Computed properties of Mn4STe3 (R3m)

This crystal was derived from Cd4STe3 (R3m; itself made from CdTe by substitution) by replacing Cd by Zn, then replacing Zn by Mn.

How was it computed?
Structure relaxed by r2SCAN in our DFT code. Also run on that structure: the hybrid HSE06 (our DFT code). Relaxed separately: PBEsol (our DFT code).

Computing times, on virtual CPUs of a shared AMD EPYC server
Method | k-points | One run
r2SCAN (our DFT code) | 11×11×11 | 4.4 min on 4 CPUs
r2SCAN (VASP) | 11×11×11 | not given
PBEsol (our DFT code) | 11×11×11 | 4 min on 2 CPUs
r2SCAN (our DFT code, second run) | 11×11×11 | 2.2 min on 4 CPUs
HSE06 (our DFT code) | 6×6×6 | 1.8 min on 16 CPUs
PBEsol+DMFT (w2dynamics) | 10×10×10 | not given
One run is the wall time to compute the 8-atom cell from scratch, at fixed geometry with those k-points, plus any analysis of its bands, orbitals and charges, which differs between methods. DMFT's k-points and times are for primitive cells, which can have fewer atoms, and one run covers its bands and all the iterations of its loop.

Spin-orbit coupling is left out of the properties listed below, though the crystal holds Te. The formation energy's elemental references include antiferromagnetic fcc Mn and the S8 molecule. Bulk Mn4STe3 was computed with parallel spins. At its relaxed geometry under PBEsol, the lower of two antiparallel starts ends about 250 meV per magnetic atom lower, so the moment, gap and stability given are not the ground state's.

Where are the atoms?
The crystal is trigonal (R3m). Its primitive cell in POSCAR format:
Mn4STe3
1.0
-4.3678 0 0
2.1839 -3.7826 0
2.1839 1.2609 14.3843
S Mn Te
1 4 3
Direct
0.373 0.1865 0.5596
0.9947 0.9974 0.9921
0.4852 0.2426 0.7279
0.0139 0.507 0.5209
0.5039 0.7519 0.2558
0.8672 0.9336 0.8008
0.8855 0.4428 0.3283
0.3764 0.6882 0.0646

What is known of its stability?
At 0 K, the machine-learned potential PET-OMat-S finds no imaginary vibration in a supercell of 32 atoms.

What does the calculation predict?
Property | r2SCAN | HSE06 | PBEsol
Band gap (eV) | 0.44 | 1.17 | 0.00
Formation energy (eV/atom) | −0.637 | n/a | 0.061
Spin moment per atom (μB) | 2.50 | 2.50 | 2.36
Volume per atom (Å³) | 29.71 | n/a | 27.18

In r2SCAN the valence edge is mainly Te p; the conduction edge is mainly Mn d. Dynamical mean-field theory (PBEsol+DMFT in w2dynamics; U = 6 eV and J = 0.76 eV on Mn d; a static U of 3 eV on S p and 2 eV on Te p) describes the paramagnet at 600 K. Such results depend on U and J, and a gap is typically 0.6 eV off. The paramagnet is an insulator, whose gap is set by a wide band with few states. It has a gap of about 2.0 eV and unscreened d moments of up to 4.8 μB.